Crystal record: LiPb2LaTi4O12 (I4/mmm)

LiPb2LaTi4O12 was derived from LiSr2LaTi4O12 (I4/mmm) by replacing Sr by Pb.

How was it computed?
We optimised the atoms and lattice with plane-wave LDA in VASP, keeping the symmetry. We then ran the hybrid r2SCAN0 (VASP) and SCAN (GPAW) on the result. For comparison we relaxed it with the machine-learned potential SevenNet-l3i5.

Computing times, on virtual CPUs of a shared server
Method | k-points | One run
LDA (VASP) | 4×4×4 | not given
SCAN (GPAW) | 4×4×4 | 36 min on 8 CPUs
r2SCAN0 (VASP) | 2×2×2 | not given
SevenNet-l3i5 | n/a | 2 s on 1 CPU
One run is the wall time to compute the 20-atom cell from scratch, at fixed geometry with those k-points, plus any analysis of its bands, orbitals and charges, which differs between methods.

A machine-learned potential finds that this structure, once disturbed, distorts and gains at least 54 meV per atom. Spin-orbit coupling is left out of the properties listed below, though the crystal holds Pb.

Where are the atoms?
data_LiPb2LaTi4O12
_symmetry_space_group_name_H-M 'I4/mmm'
_symmetry_Int_Tables_number 139
_cell_length_a 5.453
_cell_length_b 5.453
_cell_length_c 15.442
_cell_angle_alpha 90
_cell_angle_beta 90
_cell_angle_gamma 90
loop_
_atom_site_label
_atom_site_fract_x
_atom_site_fract_y
_atom_site_fract_z
Li1 0 0 0
O1 0.2564 0.2564 0.1208
O2 0 0.5 0.25
O3 0 0.5 0
Ti1 0 0.5 0.123
Pb1 0 0 0.2499
La1 0 0 0.5

Ti has 6 O at 1.90 to 1.96 Å.

What does the calculation predict?
Property | Method and value
Band gap (eV) | LDA gives 1.90, r2SCAN0 gives 4.32, SCAN gives 2.44
Formation energy (eV/atom) | LDA gives −3.034, SevenNet-l3i5 gives −2.638
Volume per atom (Å³) | LDA gives 11.48, SevenNet-l3i5 gives 12.16
Highest TO phonon at Γ (cm⁻¹) | LDA gives 857, SevenNet-l3i5 gives 817

In LDA the gap is nearly direct; the valence edge is mainly O p; the conduction edge is mainly Ti d.

What is known of its stability?
At 0 K, LDA finds it unstable, with imaginary vibration at the zone centre (down to 194i cm⁻¹).